Crystal record: Mg2CdWTe6 (I4/m)

Mg2CdWTe6 was derived from Sr2CdWO6 (I4/m) by relaxing it anew from a structure of space group Pmm2, then replacing Sr by Mg, then replacing O by Te, then relaxing it anew from a structure of space group I4/m.

Method
The geometry is from PBEsol (420 eV cutoff) under symmetry constraints. Values from the machine-learned potential PET-OMAD-S follow a separate relaxation.

Computing times, on virtual CPUs of a shared Intel Xeon (Granite Rapids) server
Method | k-points | One run
PBEsol | 5×5×5 | 72 s on 1 CPU
PET-OMAD-S | n/a | under 1 s on 1 CPU
One run is the wall time to compute the 10-atom cell from scratch, at fixed geometry with those k-points, plus any analysis of its bands, orbitals and charges, which differs between methods.

A machine-learned potential finds that this structure, once disturbed, distorts and gains at least 241 meV per atom. The density of states is a broadened average over interpolated bands, and can be 20% or more from the value at the Fermi level itself.

Structure
The crystal is tetragonal (I4/m). Its primitive cell in extended XYZ format, in Å:
10
Lattice="-3.6049 3.6049 5.6537 3.6049 -3.6049 5.6537 3.6049 3.6049 -5.6537" pbc="T T T"
Te 1.14 2.633 5.654
Te 0.972 4.745 0
Te 2.633 -1.14 5.654
Te 2.464 0.972 0
Te 0 0 2.726
Te 0 0 8.581
Mg 3.605 0 2.827
Mg 0 3.605 2.827
Cd 0 0 5.654
W 0 0 0

Stability
At 0 K, PET-OMAD-S finds it unstable, with imaginary vibration at the zone centre (down to 108i cm⁻¹). In PBEsol another structure, of space group Pmmn, lies 143 meV/atom lower.

Properties
Formation energy (eV/atom): PBEsol gives 0.062, PET-OMAD-S gives 0.051
Volume per atom (Å³): PBEsol gives 29.39, PET-OMAD-S gives 29.34
Density of states at E_F (states/eV per atom): PBEsol gives 0.69

It has no band gap in PBEsol, and the states at the Fermi level are mainly Te p and W d.